Trigonal CaMgRh2Ge2 from first principles

The starting structure is a calculated one from the Alexandria database (agm004742906).

We optimised the atoms and lattice with plane-wave r2SCAN, keeping the symmetry. For comparison we relaxed it with the hybrid HSE06.

Computing times, on virtual CPUs of a shared Intel Xeon server
Method | k-points | One run
r2SCAN | 10×10×5 | 47 s on 1 CPU
r2SCAN+SOC | 10×10×5 | 80 s on 2 CPUs
HSE06 | 8×8×4 | 62 s on 4 CPUs
PBEsol+DMFT (w2dynamics) | 12×12×6 | not given
One run is the wall time to compute the 6-atom cell from scratch, at fixed geometry with those k-points, plus any analysis of its bands, orbitals and charges, which differs between methods. DMFT's k-points and times are for primitive cells, which can have fewer atoms, and one run covers its bands and all the iterations of its loop.

The plasma energy is the unscreened one, from the bands' slopes on the Fermi surface, which was sampled on a fine grid of its own, and not on the k-mesh. It is not the plasmon's energy, which is shifted by transitions between bands. Among metals that have been measured, Drude fits to optical data mostly come within 10% of such values for simple and noble metals. They are up to about 40% lower for transition metals and their compounds, and lower still for strongly correlated ones. The mean over directions is a root mean square, and can be far from the value in any one direction: here the values in the basal plane and along c differ by a factor of up to 1.7. The resistivity is only the part that phonons cause in a perfect, ordered crystal, by the Boltzmann equation with harmonic phonons and no thermal expansion. In tests, half of 74 compounds measured 1.1 to 2 times r2SCAN's value, or 1.2 to 2.1 times PBEsol's, in part from their defects. A quarter measured more, carbides often several times as much, and a few about a third less than was computed. The mean over directions is the inverse of the mean conductivity, and is near a polycrystal's value. HSE06 tends to make a metal's bands too wide and its moments too large, so a GGA is often nearer to measurement.

The crystal is trigonal (P-3m1). Its primitive cell in POSCAR format:
CaMgRh2Ge2
1.0
4.2637 0 0
-2.1319 3.6925 0
0 0 6.9432
Mg Ca Ge Rh
1 1 2 2
Direct
0 0 0.5
0 0 0
0.3333 0.6667 0.7239
0.6667 0.3333 0.2761
0.3333 0.6667 0.3627
0.6667 0.3333 0.6373

Method | Formation energy (eV/atom) | Volume per atom (Å³) | Resistivity from phonons at 300 K (mean over directions), in μΩ cm | Drude plasma energy (mean over directions), in eV
r2SCAN | −0.721 | 18.22 | 20.3 | 4.80
HSE06 | −0.785 | 18.21 | n/a | n/a

It has no band gap in r2SCAN. It has none in HSE06 either. Dynamical mean-field theory (PBEsol+DMFT in w2dynamics; U = 4.5 eV and J = 0.67 eV on Rh d) describes the paramagnet at 600 K. Such results depend on U and J. The paramagnet is a Fermi liquid. It has a mass enhancement of 1.1 and no large unscreened d moment.

At 0 K, r2SCAN finds no imaginary vibration in a supercell of 192 atoms.